Crystal record: GaB3N4 (P-43m)

GaB3N4 was modelled from GaN (F-43m) by replacing 75% of the Ga by B in an ordered pattern.

How was it computed?
The geometry is from HSE06 (VASP, 520 eV cutoff) under symmetry constraints. Single-point runs followed with RPA@r2SCAN (VASP). Values from r2SCAN (VASP) follow a separate relaxation.

Computing times, on virtual CPUs of a shared Intel Xeon server
Method | k-points | One run
HSE06 (VASP) | 4×4×4 | not given
r2SCAN (VASP) | 6×6×6 | not given
rSCAN (GPAW) | 6×6×6 | 95 s on 2 CPUs
LMBJ (VASP) | 6×6×6 | not given
DD-r2SCANH (VASP) | 3×3×3 | not given
RPA@r2SCAN (VASP) | n/a | not given
HSE06+BSE (VASP) | 8×8×8 | not given
One run is the wall time to compute the 8-atom cell from scratch, at fixed geometry with those k-points, plus any analysis of its bands, orbitals and charges, which differs between methods. One run of DD-r2SCANH (VASP) leaves out the run for its permittivity. Semilocal runs correct the energies, forces and stresses of HSE06 (VASP) for a coarse k-mesh, and a single run's time leaves them out. The time of a method with +BSE in its name includes its semilocal bands and screening, but not the run whose gap it borrows. The RPA's time for a cell covers about twenty starts of its program, on the primitive cell and several k-meshes, which count as one run.

The RPA's numerical error is about 5 meV per atom in a crystal with a clear gap and 15 in one without, or at times three times that, so it doesn't resolve smaller differences. The HSE06 k-mesh is coarse, which can put its gap about 0.05 eV off.

Where are the atoms?
{"space_group": "P-43m (No. 215)", "abc_angstrom": [3.842, 3.842, 3.842], "angles": [90, 90, 90], "sites": [["N", "4e", 0.2277, 0.2277, 0.2277], ["B", "3d", 0, 0, 0.5], ["Ga", "1b", 0.5, 0.5, 0.5]]}

Ga has 4 N at 1.81 Å; B has 4 N at 1.62 Å.

What does the calculation predict?
Property | Method and value
Band gap (eV) | HSE06 gives 5.02, r2SCAN gives 4.21
Formation energy (eV/atom) | HSE06 gives −0.799, r2SCAN gives −0.840, RPA@r2SCAN gives −0.785
Volume per atom (Å³) | HSE06 gives 7.09, r2SCAN gives 7.18
Harmonic-mean electron mass (m_e) | r2SCAN gives 0.485

In HSE06 the gap is direct in this ordered cell; the valence edge is mainly N p; the conduction edge is mainly B p and N s. Excitons were added by the Bethe-Salpeter equation (HSE06+BSE, in VASP), on r2SCAN bands moved rigidly to the gap of HSE06. The equation's k-mesh and limited bands can put its refractive index 5% off, or 10% near the absorption edge. HSE06's gap is often 1 to 3 eV too narrow in a wide-gap crystal, and about 1 eV in a thin film, which puts the excitons too low by as much, and an index up to 15% too high. In HSE06+BSE, the mean refractive index at 589 nm is 2.22.

What is known of its stability?
At 0 K, PBEsol in the program Quantum ESPRESSO finds no imaginary vibration at the zone centre. Its HSE06 energy of mixing from GaN and BN in the F-43m structure is +357 meV/atom. In RPA@r2SCAN (VASP), at the HSE06 geometry, this crystal's energy of mixing from GaN and BN in the F-43m structure is 353.8 meV/atom.